Relaxed structures: YAs

Films of YAs with (001) faces were cut to different thicknesses. Each has the bulk's composition, and bare surfaces. The in-plane lattice was held at the bulk's, and all atoms relaxed.

The (001) surface of YAs (Fm-3m), 17.5 Å film, relaxed in PBE (GPAW):
12
Lattice="4.1159 0 0 0 4.1159 0 0 0 27.5659" pbc="T T F"
As 0 0 6.431
Y 2.058 2.058 6.613
Y 0 0 9.406
As 2.058 2.058 9.431
As 0 0 12.316
Y 2.058 2.058 12.338
Y 0 0 15.228
As 2.058 2.058 15.25
As 0 0 18.135
Y 2.058 2.058 18.159
Y 0 0 20.952
As 2.058 2.058 21.134
